SnC2Si5 (Amm2)

SnC2Si5 was built from SnGe2Si5 (Amm2; itself made from Si by substitution) by replacing Ge by C.

PBEsol: plane-wave DFT (GPAW), gave the structure
PBE: plane-wave DFT (VASP), relaxed for itself

Computing times, on virtual CPUs of a shared server
Method | k-points | One run
PBEsol (GPAW) | 9×6×6 | 3 min on 2 CPUs
PBE (VASP) | 9×6×6 | not given
r2SCAN (VASP) | 9×6×6 | not given
One run is the wall time to compute the 8-atom cell from scratch, at fixed geometry with those k-points, plus any analysis of its bands, orbitals and charges, which differs between methods.

A machine-learned potential finds that this structure, once disturbed, distorts and gains at least 58 meV per atom. The density of states is a broadened average over interpolated bands, and can be 20% or more from the value at the Fermi level itself. The formation energy's elemental references include diamond-cubic C. A review of the runs doubts the density of states, as the average over energy may be far from the value at the Fermi level itself, and can even change the other way.

Property | PBEsol | PBE
Formation energy (eV/atom) | 0.360 | 0.377
Volume per atom (Å³) | 15.74 | 16.08
Density of states within 0.4 eV of E_F (states/eV per atom) | 0.22 | 0.22

It has no band gap in PBEsol.

In PBEsol it is unstable against its elements.

The crystal is orthorhombic (Amm2). Its primitive cell in JSON:
{"lattice_angstrom": [[3.7245, 0.0, 0.0], [0.0, 3.1857, 5.3048], [0.0, -3.1857, 5.3048]], "species": ["Si", "Si", "Si", "Si", "Si", "C", "C", "Sn"], "fractional": [[0.0, 0.3087, 0.3087], [0.0, 0.3016, 0.9106], [0.5, 0.2201, 0.7344], [0.0, 0.9106, 0.3016], [0.5, 0.7344, 0.2201], [0.5, 0.3837, 0.3837], [0.5, 0.8748, 0.8748], [0.0, 0.766, 0.766]]}